Relaxed structures: HfZrS2Se2

In a sheet of HfZrS2Se2, every Zr atom was replaced by V, Ta or W. Each began in the structure of HfZrS2Se2, and the atoms and the in-plane lattice relaxed within its symmetry.

A sheet of HfZrS2Se2, relaxed in PBE (VASP):
6
Lattice="6.4435 0 0 0 3.7161 0 0 0 16.3725" pbc="T T F"
Se 4.308 0 6.56
S 1.063 1.858 6.782
Hf 0 0 8.186
Zr 3.222 1.858 8.186
S 5.381 1.858 9.59
Se 2.136 0 9.812

A sheet of HfVS2Se2, spin-polarized, relaxed in PBE (VASP):
6
Lattice="6.114 0 0 0 3.5141 0 0 0 16.1606" pbc="T T F"
Se 3.975 0 6.495
S 1.101 1.757 6.646
Hf 0 0 8.08
V 3.057 1.757 8.08
S 5.013 1.757 9.514
Se 2.139 0 9.666

A sheet of HfTaS2Se2, relaxed in PBE (VASP):
6
Lattice="6.1743 0 0 0 3.5533 0 0 0 16.2222" pbc="T T F"
Se 4.076 0 6.45
S 1.08 1.777 6.651
Hf 0 0 8.111
Ta 3.087 1.777 8.111
S 5.094 1.777 9.571
Se 2.098 0 9.772

A sheet of HfWS2Se2, unstable to distortion according to a learned potential, relaxed in PBE (VASP):
6
Lattice="6.0302 0 0 0 3.4847 0 0 0 16.2099" pbc="T T F"
Se 3.952 0 6.441
S 1.064 1.742 6.619
Hf 0 0 8.105
W 3.015 1.742 8.105
S 4.966 1.742 9.591
Se 2.078 0 9.769

A sheet of HfWS2Se2, held on the lattice of HfZrS2Se2, relaxed in PBE (VASP):
6
Lattice="6.4412 0 0 0 3.7199 0 0 0 16.3725" pbc="T T F"
Se 4.206 0 6.623
S 1.15 1.86 6.82
Hf 0 0 8.186
W 3.221 1.86 8.186
S 5.291 1.86 9.552
Se 2.236 0 9.75
